Relaxed structures: Ti3Ir2NiGa3

Films of Ti3Ir2NiGa3 with (10-10) faces were cut to different thicknesses. Each has the bulk's composition, and bare surfaces. Indices refer to the conventional cell of the ordered crystal (P-62m). The in-plane lattice was held at the bulk's, and all atoms relaxed.

The (10-10) surface of Ti3Ir2NiGa3 (P-62m), 6.1 Å film, relaxed in r2SCAN:
9
Lattice="7.1013 0 0 0 2.9961 0 0 0 17.7099" pbc="T T F"
Ti 4.97 0 6.653
Ir 7.046 1.498 6.929
Ga 2.573 1.498 6.994
Ti 0.88 0 8.855
Ni 3.557 0 8.855
Ga 5.441 1.498 8.855
Ga 2.573 1.498 10.716
Ir 7.046 1.498 10.781
Ti 4.97 0 11.057

The (10-10) surface of Ti3Ir2NiGa3 (P-62m), 6.1 Å film, relaxed in PBEsol:
9
Lattice="7.0827 0 0 0 2.9647 0 0 0 17.7099" pbc="T T F"
Ti 4.975 0 6.658
Ir 7.047 1.482 6.936
Ga 2.566 1.482 6.971
Ti 0.86 0 8.855
Ni 3.507 0 8.855
Ga 5.41 1.482 8.855
Ga 2.566 1.482 10.739
Ir 7.047 1.482 10.774
Ti 4.975 0 11.052

The (10-10) surface of Ti3Ir2NiGa3 (P-62m), 6.1 Å film, relaxed in r2SCAN+rVV10:
9
Lattice="7.0843 0 0 0 2.9845 0 0 0 17.7099" pbc="T T F"
Ti 4.958 0 6.651
Ir 7.032 1.492 6.932
Ga 2.567 1.492 6.992
Ti 0.88 0 8.855
Ni 3.54 0 8.855
Ga 5.427 1.492 8.855
Ga 2.567 1.492 10.718
Ir 7.032 1.492 10.778
Ti 4.958 0 11.059

The (10-10) surface of Ti3Ir2NiGa3 (P-62m), 12.3 Å film, relaxed in r2SCAN:
18
Lattice="7.1013 0 0 0 2.9961 0 0 0 23.8438" pbc="T T F"
Ti 4.939 0 6.696
Ir 7.019 1.498 6.914
Ga 2.561 1.498 6.953
Ti 0.853 0 8.775
Ni 3.556 0 8.813
Ga 5.453 1.498 8.932
Ga 2.615 1.498 10.486
Ir 0.023 1.498 10.884
Ti 4.937 0 11.261
Ti 1.386 0 12.583
Ir 3.574 1.498 12.96
Ga 6.166 1.498 13.358
Ga 1.902 1.498 14.912
Ni 0.005 0 15.031
Ti 4.404 0 15.069
Ir 3.468 1.498 16.93
Ga 6.111 1.498 16.89
Ti 1.388 0 17.148

The (10-10) surface of Ti3Ir2NiGa3 (P-62m), 12.3 Å film, relaxed in PBEsol:
18
Lattice="7.0827 0 0 0 2.9647 0 0 0 23.8438" pbc="T T F"
Ti 4.944 0 6.707
Ga 2.553 1.482 6.936
Ir 7.017 1.482 6.925
Ti 0.851 0 8.79
Ni 3.535 0 8.809
Ga 5.445 1.482 8.938
Ga 2.598 1.482 10.498
Ir 0.019 1.482 10.894
Ti 4.909 0 11.252
Ti 1.368 0 12.591
Ir 3.56 1.482 12.95
Ga 6.14 1.482 13.346
Ga 1.904 1.482 14.905
Ni 7.076 0 15.034
Ti 4.393 0 15.054
Ir 3.476 1.482 16.919
Ga 6.095 1.482 16.908
Ti 1.403 0 17.136

The (10-10) surface of Ti3Ir2NiGa3 (P-62m), 12.3 Å film, relaxed in r2SCAN+rVV10:
18
Lattice="7.0843 0 0 0 2.9845 0 0 0 23.8438" pbc="T T F"
Ti 4.927 0 6.7
Ir 7.005 1.492 6.922
Ga 2.554 1.492 6.96
Ti 0.855 0 8.784
Ni 3.544 0 8.819
Ga 5.441 1.492 8.936
Ga 2.608 1.492 10.493
Ir 0.022 1.492 10.886
Ti 4.922 0 11.258
Ti 1.38 0 12.586
Ir 3.564 1.492 12.957
Ga 6.15 1.492 13.351
Ga 1.899 1.492 14.908
Ni 0.002 0 15.025
Ti 4.397 0 15.06
Ir 3.463 1.492 16.922
Ga 6.096 1.492 16.884
Ti 1.385 0 17.143

The (10-10) surface of Ti3Ir2NiGa3 (P-62m), 18.4 Å film, relaxed in r2SCAN:
27
Lattice="7.1013 0 0 0 2.9961 0 0 0 29.9776" pbc="T T F"
Ti 4.936 0 6.689
Ga 2.557 1.498 6.946
Ir 7.018 1.498 6.904
Ti 0.847 0 8.773
Ni 3.555 0 8.806
Ga 5.452 1.498 8.922
Ga 2.599 1.498 10.476
Ir 0.018 1.498 10.877
Ti 4.925 0 11.246
Ti 1.378 0 12.615
Ir 3.56 1.498 12.94
Ga 6.164 1.498 13.329
Ni 0.004 0 14.989
Ti 4.377 0 14.989
Ga 1.917 1.498 14.989
Ga 6.164 1.498 16.648
Ir 3.56 1.498 17.038
Ti 1.378 0 17.363
Ti 4.925 0 18.732
Ir 0.018 1.498 19.101
Ga 2.599 1.498 19.501
Ga 5.452 1.498 21.055
Ti 0.847 0 21.205
Ni 3.555 0 21.172
Ga 2.557 1.498 23.032
Ir 7.018 1.498 23.074
Ti 4.936 0 23.289

The (10-10) surface of Ti3Ir2NiGa3 (P-62m), 18.4 Å film, relaxed in PBEsol:
27
Lattice="7.0827 0 0 0 2.9647 0 0 0 29.9776" pbc="T T F"
Ti 4.943 0 6.708
Ga 2.552 1.482 6.936
Ir 7.017 1.482 6.923
Ti 0.848 0 8.794
Ni 3.536 0 8.807
Ga 5.445 1.482 8.938
Ga 2.588 1.482 10.496
Ir 0.018 1.482 10.893
Ti 4.904 0 11.247
Ti 1.365 0 12.629
Ir 3.545 1.482 12.943
Ga 6.133 1.482 13.325
Ni 0.001 0 14.989
Ti 4.366 0 14.989
Ga 1.921 1.482 14.989
Ga 6.133 1.482 16.653
Ir 3.545 1.482 17.034
Ti 1.365 0 17.349
Ti 4.904 0 18.731
Ir 0.018 1.482 19.084
Ga 2.588 1.482 19.482
Ga 5.445 1.482 21.04
Ti 0.848 0 21.184
Ni 3.536 0 21.17
Ga 2.552 1.482 23.041
Ir 7.017 1.482 23.055
Ti 4.943 0 23.27

The (10-10) surface of Ti3Ir2NiGa3 (P-62m), 18.4 Å film, relaxed in r2SCAN+rVV10:
27
Lattice="7.0843 0 0 0 2.9845 0 0 0 29.9776" pbc="T T F"
Ti 4.924 0 6.701
Ir 7.005 1.492 6.92
Ga 2.55 1.492 6.961
Ti 0.849 0 8.789
Ni 3.544 0 8.819
Ga 5.441 1.492 8.934
Ga 2.592 1.492 10.491
Ir 0.017 1.492 10.887
Ti 4.911 0 11.25
Ti 1.372 0 12.625
Ir 3.551 1.492 12.945
Ga 6.147 1.492 13.331
Ni 0.004 0 14.989
Ti 4.37 0 14.989
Ga 1.915 1.492 14.989
Ga 6.147 1.492 16.646
Ir 3.551 1.492 17.032
Ti 1.372 0 17.353
Ti 4.911 0 18.727
Ir 0.017 1.492 19.09
Ga 2.592 1.492 19.487
Ga 5.441 1.492 21.043
Ti 0.849 0 21.188
Ni 3.544 0 21.158
Ga 2.55 1.492 23.017
Ir 7.005 1.492 23.057
Ti 4.924 0 23.277
